Relaxed structures: Ga4Al2N3P3

One point defect at a time was put into Ga4Al2N3P3: P vacancy (site 1 of 3); N-on-P antisite (site 3 of 3); Ga vacancy (next to 3 N and 1 P). The perfect cell has 24 atoms. Its lattice was held, and the atoms relaxed.

A neutral P vacancy (site 1 of 3) in Ga4Al2N3P3 (R3), 24-atom cell, relaxed in r2SCAN (VASP):
23
Lattice="-6.0354 0 0 3.0177 -5.2268 0 3.0177 -1.7423 11.6275" pbc="T T T"
Ga 3.018 -5.227 0.245
Al 0 -3.485 0.242
Al -3.018 -1.742 0.269
N -0.922 -5.214 0.723
N 1.959 -3.418 0.723
N -1.037 -1.821 0.723
Ga -0.847 -4.98 2.705
Ga 1.718 -3.47 2.705
Ga -0.871 -2.004 2.705
P 3.018 -5.227 3.628
P -3.018 -1.742 3.661
Ga 0 -3.485 5.752
Al 3.018 -5.227 6.077
Al -3.018 -1.742 6.086
N -1.147 -5.471 6.544
N 2.294 -3.484 6.544
N -1.147 -1.498 6.544
Ga -1.027 -5.25 8.448
Ga 2.043 -3.491 8.448
Ga -1.016 -1.712 8.448
P 3.018 -5.227 9.528
P 0 -3.485 9.453
P -3.018 -1.742 9.531

A neutral P vacancy (site 1 of 3) in Ga4Al2N3P3 (R3), 24-atom cell, relaxed in PBEsol (VASP):
23
Lattice="-6.0143 0 0 3.0072 -5.2085 0 3.0072 -1.7362 11.6451" pbc="T T T"
Ga 3.007 -5.209 0.271
Al 0 -3.472 0.258
Al -3.007 -1.736 0.306
N -0.932 -5.196 0.73
N 1.959 -3.418 0.73
N -1.027 -1.803 0.73
Ga -0.837 -4.941 2.715
Ga 1.691 -3.463 2.715
Ga -0.854 -2.013 2.715
P 3.007 -5.209 3.641
P -3.007 -1.736 3.663
Ga 0 -3.472 5.685
Al 3.007 -5.209 6.089
Al -3.007 -1.736 6.094
N -1.138 -5.445 6.549
N 2.277 -3.471 6.549
N -1.14 -1.5 6.549
Ga -1.017 -5.229 8.435
Ga 2.03 -3.475 8.435
Ga -1.012 -1.713 8.435
P 3.007 -5.209 9.549
P 0 -3.472 9.494
P -3.007 -1.736 9.56

A neutral N-on-P antisite (site 3 of 3) in Ga4Al2N3P3 (R3), 24-atom cell, relaxed in r2SCAN (VASP):
24
Lattice="-6.0354 0 0 3.0177 -5.2268 0 3.0177 -1.7423 11.6275" pbc="T T T"
Ga 3.018 -5.227 0.158
Al -3.018 -1.742 0.191
N -0.911 -5.206 0.62
N 1.946 -3.413 0.62
N -1.035 -1.835 0.62
Ga -0.968 -5.214 2.621
Ga 1.982 -3.458 2.621
Ga -1.014 -1.781 2.621
P 3.018 -5.227 3.575
P 0 -3.485 3.701
P -3.018 -1.742 3.685
Al 3.018 -5.227 6.01
Ga 0 -3.485 6.091
Al -3.018 -1.742 6.153
N -1.106 -5.298 6.618
N 2.124 -3.536 6.618
N -1.017 -1.62 6.618
Ga -1.241 -5.226 8.634
Ga 2.129 -3.688 8.634
Ga -0.888 -1.539 8.634
P 0 -3.485 9.447
N 3.018 -5.227 9.499
P -3.018 -1.742 9.456
Al 3.018 -5.227 11.551

A neutral N-on-P antisite (site 3 of 3) in Ga4Al2N3P3 (R3), 24-atom cell, relaxed in PBEsol (VASP):
24
Lattice="-6.0143 0 0 3.0072 -5.2085 0 3.0072 -1.7362 11.6451" pbc="T T T"
Ga 3.007 -5.209 0.16
Al -3.007 -1.736 0.197
N -0.916 -5.184 0.619
N 1.94 -3.41 0.619
N -1.024 -1.823 0.619
Ga -0.963 -5.191 2.612
Ga 1.97 -3.447 2.612
Ga -1.007 -1.779 2.612
P 3.007 -5.209 3.582
P 0 -3.472 3.72
P -3.007 -1.736 3.694
Al 3.007 -5.209 6.02
Ga 0 -3.472 6.12
Al -3.007 -1.736 6.179
N -1.097 -5.27 6.63
N 2.105 -3.524 6.63
N -1.008 -1.623 6.63
Ga -1.24 -5.207 8.642
Ga 2.122 -3.679 8.642
Ga -0.882 -1.531 8.642
N 3.007 -5.209 9.507
P 0 -3.472 9.466
P -3.007 -1.736 9.468
Al 3.007 -5.209 11.563

A neutral Ga vacancy (next to 3 N and 1 P) in Ga4Al2N3P3 (R3), 24-atom cell, spin-polarized, relaxed in r2SCAN (VASP):
23
Lattice="-6.0354 0 0 3.0177 -5.2268 0 3.0177 -1.7423 11.6275" pbc="T T T"
Al 0 -3.485 0.249
Al -3.018 -1.742 0.226
N -0.306 -5.23 0.794
N 1.665 -2.877 0.794
N -1.358 -2.347 0.794
Ga -0.927 -5.243 2.552
Ga 1.987 -3.408 2.552
Ga -1.06 -1.802 2.552
P 3.018 -5.227 3.518
P 0 -3.485 3.729
P -3.018 -1.742 3.76
Al 3.018 -5.227 6.005
Ga 0 -3.485 6.035
Al -3.018 -1.742 6.087
N -1.055 -5.294 6.505
N 2.094 -3.493 6.505
N -1.04 -1.667 6.505
Ga -0.981 -5.314 8.472
Ga 2.075 -3.419 8.472
Ga -1.094 -1.721 8.472
P 0 -3.485 9.431
P 3.018 -5.227 9.485
P -3.018 -1.742 9.708

A neutral Ga vacancy (next to 3 N and 1 P) in Ga4Al2N3P3 (R3), 24-atom cell, spin-polarized, relaxed in PBEsol (VASP):
23
Lattice="-6.0143 0 0 3.0072 -5.2085 0 3.0072 -1.7362 11.6451" pbc="T T T"
Al -3.007 -1.736 0.232
Al 0 -3.472 0.254
N -0.327 -5.211 0.787
N 1.669 -2.886 0.787
N -1.342 -2.32 0.787
Ga -0.935 -5.224 2.525
Ga 1.985 -3.406 2.525
Ga -1.05 -1.786 2.525
P 3.007 -5.209 3.556
P 0 -3.472 3.741
P -3.007 -1.736 3.766
Al 3.007 -5.209 6.037
Ga 0 -3.472 6.053
Al -3.007 -1.736 6.1
N -1.043 -5.268 6.518
N 2.076 -3.478 6.518
N -1.034 -1.671 6.518
Ga -0.969 -5.303 8.479
Ga 2.07 -3.397 8.479
Ga -1.101 -1.718 8.479
P 3.007 -5.209 9.498
P 0 -3.472 9.452
P -3.007 -1.736 9.758
